Relaxed structures: ScBiFe2O6

In ScBiFe2O6, every Fe atom was replaced by Al, Ti or Ru. Each began in the structure of ScBiFe2O6, and the atoms and the lattice relaxed within its symmetry.

ScBiAl2O6 (R3), held on the lattice of ScBiFe2O6, relaxed in PBE (VASP):
{"group": "R3", "cell": {"a": 5.449, "c": 14.372}, "sites": [["Al", "3a", 0, 0, 0.2213], ["Al", "3a", 0, 0, 0.7211], ["Bi", "3a", 0, 0, 0.5005], ["O", "9b", 0.0594, 0.3391, 0.2847], ["O", "9b", 0.109, 0.7611, 0.7815], ["Sc", "3a", 0, 0, 0.0125]]}
